Computed properties of MgZnHg2SeTe3 (Amm2)

MgZnHg2SeTe3 was derived from MgZn3SeTe3 (Pmm2; itself made from ZnTe by substitution) by replacing 66.7% of the Zn by Hg in an ordered pattern, then rearranging the Hg and Zn atoms into a pattern of space group Amm2.

VASP relaxed the cell in HSE06, with PBE PAW potentials (Mg, Zn, Se, Te_GW, Hg), a 450 eV cutoff, Gaussian smearing of 0.02 eV, 25% exact exchange screened at 0.2 1/Å, and energies, forces and stresses corrected to twice the k-points along each axis by r2SCAN's change. A copy was also relaxed with r2SCAN (VASP).

Computing times, on virtual CPUs of a shared Intel Xeon server
Method | k-points | One run
HSE06 (VASP) | 2×2×2 | 7.1 min on 8 CPUs
r2SCAN (VASP) | 4×4×3 | 4 min on 12 CPUs
SCAN0 (VASP) | 2×2×2 | 4.3 min on 12 CPUs
One run is the wall time to compute the 16-atom cell from scratch, at fixed geometry with those k-points, plus any analysis of its bands, orbitals and charges, which differs between methods. Semilocal runs correct the energies, forces and stresses of HSE06 (VASP) for a coarse k-mesh, and a single run's time leaves them out.

Spin-orbit coupling is left out of the properties listed below, though the crystal holds Hg and Te. The HSE06 k-mesh is coarse, which can put its gap about 0.05 eV off. A review of the runs doubts the band gap from vdW-DF2 (VASP), as a threshold in the analysis may have set a very small gap to zero, or decided whether a gap counts as direct.

{"space_group": "Amm2 (No. 38)", "abc_angstrom": [8.904, 8.958, 12.636], "angles": [90, 90, 90], "sites": [["Mg", "4e", 0.5, 0.2489, 0.4821], ["Hg", "4c", 0.2606, 0, 0.7515], ["Zn", "4c", 0.2637, 0, 0.2551], ["Hg", "4d", 0, 0.2536, 0.0071], ["Se", "2b", 0.5, 0, 0.8825], ["Se", "2b", 0.5, 0, 0.3698], ["Te", "2a", 0, 0, 0.8757], ["Te", "2a", 0, 0, 0.3661], ["Te", "8f", 0.2642, 0.2394, 0.1286]]}

Method | Band gap (eV) | Formation energy (eV/atom) | Volume per atom (Å³)
HSE06 | 0.96 | −0.589 | 31.50
r2SCAN | 0.57 | −0.543 | 31.41

In HSE06 the gap is indirect; the valence edge is mainly Te p; the conduction edge is mainly Hg s and Te s. SCAN0 typically makes a semiconductor's gap 0.7 eV too wide. The hybrid SCAN0 in the program VASP disagrees on the band gap, giving 1.63 eV. vdW-DF2 typically makes a semiconductor's gap 1.0 eV too narrow. VdW-DF2 in the program VASP disagrees on the band gap, giving 0.00 eV.

At 0 K, the machine-learned potential PET-OMat-S finds no imaginary vibration at the zone centre. In HSE06 another ordering, of space group Aem2, lies 9 meV/atom lower.